Relaxed structures: Pd2Zn3Al2

Films of Pd2Zn3Al2 were cut with (001) or (100) faces. Each has the bulk's composition, and bare surfaces. Indices refer to the conventional cell of the ordered crystal (C2/m). The in-plane lattice was held at the bulk's, and all atoms relaxed.

Pd2Zn3Al2 (C2/m), relaxed in PBEsol (Quantum ESPRESSO):
{"group": "C2/m", "cell": {"a": 8.729, "b": 3.575, "c": 6.295, "beta": 95.5}, "sites": [["Al", "4i", 0.1367, 0, 0.4192], ["Pd", "4i", 0.0792, 0.5, 0.7097], ["Zn", "2a", 0, 0, 0], ["Zn", "4i", 0.2109, 0.5, 0.1342]]}

Pd2Zn3Al2 (C2/m), relaxed in vdW-DF-cx (SIESTA):
{"group": "C2/m", "cell": {"a": 8.786, "b": 3.59, "c": 6.318, "beta": 95.71}, "sites": [["Al", "4i", 0.1374, 0, 0.4184], ["Pd", "4i", 0.0787, 0.5, 0.7109], ["Zn", "2a", 0, 0, 0], ["Zn", "4i", 0.2109, 0.5, 0.1311]]}

The (001) surface of Pd2Zn3Al2 (C2/m), 12.6 Å film, relaxed in r2SCAN (VASP):
14
Lattice="3.5831 0 0 -1.7916 4.3944 0 0 0 24.5379" pbc="T T F"
Al 0 1.532 6.528
Pd 0 4.297 7.332
Zn 1.792 2.524 8.112
Zn 0 0.663 9.141
Zn 0 3.255 9.932
Pd 1.792 1.517 10.953
Al 1.792 4.067 11.757
Al 0 2.156 12.781
Pd 1.792 0.311 13.585
Zn 1.792 2.968 14.606
Zn 0 1.165 15.397
Zn 0 3.698 16.426
Pd 1.792 1.925 17.206
Al 0 0.296 18.009

The (001) surface of Pd2Zn3Al2 (C2/m), 12.6 Å film, relaxed in PBEsol (Quantum ESPRESSO):
14
Lattice="3.5753 0 0 -1.7877 4.3647 0 0 0 24.5379" pbc="T T F"
Al 0 1.536 6.526
Pd 0 4.272 7.356
Zn 1.788 2.511 8.122
Zn 0 0.67 9.147
Zn 0 3.238 9.927
Pd 1.788 1.507 10.954
Al 1.788 4.04 11.75
Al 0 2.141 12.788
Pd 1.788 0.308 13.584
Zn 1.788 2.943 14.61
Zn 0 1.145 15.391
Zn 0 3.669 16.416
Pd 1.788 1.909 17.182
Al 0 0.28 18.012

The (001) surface of Pd2Zn3Al2 (C2/m), 12.6 Å film, relaxed in vdW-DF-cx (SIESTA):
14
Lattice="3.5892 0 0 -1.7946 4.3914 0 0 0 24.5379" pbc="T T F"
Al 0 1.576 6.493
Pd 0 4.27 7.352
Zn 1.795 2.49 8.211
Zn 0 0.654 9.134
Zn 0 3.253 9.926
Pd 1.795 1.503 10.942
Al 1.795 4.057 11.748
Al 0 2.161 12.79
Pd 1.795 0.324 13.596
Zn 1.795 2.965 14.612
Zn 0 1.173 15.404
Zn 0 3.728 16.327
Pd 1.795 1.948 17.186
Al 0 0.251 18.045

The (100) surface of Pd2Zn3Al2 (C2/m), 8.7 Å film, relaxed in r2SCAN (VASP):
14
Lattice="3.5831 0 0 0 6.3268 0 0 0 21.0231" pbc="T T F"
Zn 0 5.323 6.495
Al 1.792 3.377 7.028
Pd 0 1.514 7.689
Zn 1.792 5.931 8.211
Pd 0 4.013 9.147
Al 1.792 2.162 9.458
Zn 0 0.235 10.118
Zn 1.792 4.827 10.905
Al 0 2.9 11.565
Pd 1.792 1.049 11.876
Zn 0 5.458 12.812
Pd 1.792 3.548 13.334
Al 0 1.685 13.995
Zn 1.792 6.066 14.528

The (100) surface of Pd2Zn3Al2 (C2/m), 8.7 Å film, relaxed in PBEsol (Quantum ESPRESSO):
14
Lattice="3.5753 0 0 0 6.2947 0 0 0 21.0231" pbc="T T F"
Zn 0 5.299 6.507
Al 1.788 3.325 7.003
Pd 0 1.482 7.704
Zn 1.788 5.876 8.229
Pd 0 3.991 9.148
Al 1.788 2.145 9.46
Zn 0 0.227 10.123
Zn 1.788 4.81 10.9
Al 0 2.891 11.563
Pd 1.788 1.045 11.875
Zn 0 5.455 12.794
Pd 1.788 3.554 13.319
Al 0 1.712 14.02
Zn 1.788 6.032 14.516

The (100) surface of Pd2Zn3Al2 (C2/m), 8.7 Å film, relaxed in vdW-DF-cx (SIESTA):
14
Lattice="3.5892 0 0 0 6.3196 0 0 0 21.0231" pbc="T T F"
Zn 0 5.326 6.516
Al 1.795 3.305 6.913
Pd 0 1.459 7.695
Zn 1.795 5.884 8.293
Pd 0 4.01 9.131
Al 1.795 2.157 9.452
Zn 0 0.225 10.14
Zn 1.795 4.831 10.884
Al 0 2.899 11.571
Pd 1.795 1.046 11.892
Zn 0 5.491 12.73
Pd 1.795 3.598 13.328
Al 0 1.751 14.11
Zn 1.795 6.05 14.507
